Tetragonal Y2CoPtC from first principles

Y2CoPtC was built from Y2CoPdC (P4/mmm) by replacing Pd by Pt.

Method
The geometry is from r2SCAN (our DFT code, 500 eV cutoff) under symmetry constraints. Values from the hybrid HSE06 (our DFT code) follow a separate relaxation.

Computing times, on virtual CPUs of a shared AMD EPYC server
Method | k-points | One run
r2SCAN (our DFT code) | 8×8×11 | 53 s on 1 CPU
rSCAN (VASP) | 8×8×11 | not given
HSE06 (our DFT code) | 7×7×9 | 46 s on 4 CPUs
PBEsol+DMFT (w2dynamics) | 14×10×10 | not given
One run is the wall time to compute the 5-atom cell from scratch, at fixed geometry with those k-points, plus any analysis of its bands, orbitals and charges, which differs between methods. DMFT's k-points and times are for primitive cells, which can have fewer atoms, and one run covers its bands and all the iterations of its loop.

The properties listed below are for a state with no moment on Co. The formation energy's elemental references include diamond-cubic C. The plasma energy is the unscreened one, from the bands' slopes on the Fermi surface, which was sampled on a fine grid of its own, and not on the k-mesh. It is not the plasmon's energy, which is shifted by transitions between bands. Among metals that have been measured, Drude fits to optical data mostly come within 10% of such values for simple and noble metals. They are up to about 40% lower for transition metals and their compounds, and lower still for strongly correlated ones. The mean over directions is a root mean square, and can be far from the value in any one direction: here the values in the basal plane and along c differ by a factor of up to 1.7. Spin-orbit coupling can matter with Pt: in tests on metals with 5d elements, it lowered the plasma energy by 5% typically and 17% at most. The product ρλ of resistivity and mean free path follows from the Fermi surface alone, which was sampled on a fine grid of its own, and not on the k-mesh. It assumes one mean free path λ for all electrons, and gives neither ρ nor λ by itself. The smaller it is, the less resistivity a thin film's or wire's surfaces add. As a guide to real films it is rough: among metals that have been measured, fits to resistivity against thickness match it for some, and are larger for most, at times tenfold. The mean over directions is a harmonic one, and can be far from the value in any one direction: here the values in the basal plane and along c differ by a factor of up to 2.6. Spin-orbit coupling can matter with Pt: in tests on W and Pt, it raised ρλ by 10 to 25%. HSE06 tends to make a metal's bands too wide and its moments too large, so a GGA is often nearer to measurement.

Properties
Formation energy (eV/atom): r2SCAN gives −0.737, HSE06 gives −0.620
Volume per atom (Å³): r2SCAN gives 17.50, HSE06 gives 17.41
Drude plasma energy (mean over directions), in eV: r2SCAN gives 5.05
Resistivity times mean free path, ρλ (mean over directions), in 10⁻¹⁶ Ω m²: r2SCAN gives 12.3

It has no band gap in r2SCAN, and the states at the Fermi level are mainly Co d and Y d. It has none in HSE06 either. Dynamical mean-field theory (PBEsol+DMFT in w2dynamics; U = 7.3 eV and J = 0.88 eV on Co d) describes the paramagnet at 600 K. Such results depend on U and J. The paramagnet is a Fermi liquid. It has a mass enhancement of 1.2 and no large unscreened d moment.

Stability
At 0 K, PBEsol in our DFT code finds an imaginary vibration in a supercell of 180 atoms, which may only come from too few k-points, though PBEsol in the program VASP finds no imaginary vibration at the zone centre.

Structure
The crystal is tetragonal (P4/mmm). Its primitive cell in POSCAR format:
Y2CoPtC
1.0
4.9568 0 0
0 4.9568 0
0 0 3.5618
C Co Y Pt
1 1 2 1
Direct
0 0 0.5
0 0 0
0 0.5 0.5
0.5 0 0.5
0.5 0.5 0